Relaxed structures: NbW2ReS8

One point defect at a time was put into NbW2ReS8: Re-on-S antisite (site 3 of 4); S vacancy (site 4 of 4); O interstitial. The perfect cell has 24 atoms. Its lattice was held, and the atoms relaxed.

A neutral Re-on-S antisite (site 3 of 4) in NbW2ReS8 (Pmm2), 24-atom cell, spin-polarized, relaxed in rev-vdW-DF2 (VASP):
24
Lattice="-6.3619 0 0 3.1809 0 5.5116 0 12.3937 0" pbc="T T T"
W -4.771 0.029 0.803
W -1.59 0.05 0.809
S -1.59 7.927 0.849
S -1.59 4.523 0.938
S -4.771 7.678 1.047
S -3.202 1.62 1.722
S 0.021 1.62 1.722
S -3.177 10.86 1.728
S -0.004 10.86 1.728
Re -4.771 4.631 1.843
Re -2.98 6.224 1.841
Re -0.201 6.224 1.841
W -3.182 0.045 3.564
W 0.001 0.045 3.564
S -3.167 4.488 3.701
S -0.014 4.488 3.701
S -3.14 7.73 3.718
S -0.041 7.73 3.718
S -1.59 1.608 4.487
S 1.59 1.616 4.482
S -1.59 10.853 4.477
S 1.59 10.863 4.485
Nb -1.59 6.092 4.707
Nb 1.59 6.134 4.666

A neutral S vacancy (site 4 of 4) in NbW2ReS8 (Pmm2), 24-atom cell, relaxed in rev-vdW-DF2 (VASP):
23
Lattice="-6.3619 0 0 3.1809 0 5.5116 0 12.3937 0" pbc="T T T"
W -4.815 12.384 0.943
W -1.547 12.384 0.943
S -4.769 4.644 0.956
S -1.592 4.644 0.956
S -4.776 7.773 0.959
S -1.586 7.773 0.959
S -3.181 1.546 1.802
S 0 1.583 1.835
S -3.181 10.818 1.844
Re -3.181 6.212 1.853
Re 0 6.204 1.853
S -3.181 4.603 3.633
S 0 4.6 3.636
S -3.181 7.817 3.635
S 0 7.817 3.628
W 0 12.386 3.624
W -3.181 12.383 3.672
S -1.564 1.548 4.61
S 1.564 1.548 4.61
Nb -1.59 6.21 4.593
Nb 1.59 6.21 4.593
S -1.599 10.818 4.587
S 1.599 10.818 4.587

A neutral O interstitial in NbW2ReS8 (Pmm2), 24-atom cell, relaxed in rev-vdW-DF2 (VASP):
{"group": "Amm2", "cell": {"a": 12.394, "b": 6.362, "c": 11.023}, "sites": [["Nb", "4e", 0.5, 0.2388, 0.9188], ["O", "2b", 0.5, 0, 0.5097], ["Re", "2b", 0.5, 0, 0.1744], ["Re", "2b", 0.5, 0, 0.6834], ["S", "4c", 0.1269, 0, 0.1724], ["S", "4c", 0.1269, 0, 0.6725], ["S", "4c", 0.3658, 0, 0.8377], ["S", "4c", 0.3666, 0, 0.3277], ["S", "8f", 0.1269, 0.2499, 0.4226], ["S", "8f", 0.3691, 0.2372, 0.0986], ["W", "2a", 0, 0, 0.339], ["W", "2a", 0, 0, 0.8392], ["W", "4d", 0, 0.2499, 0.0893]]}
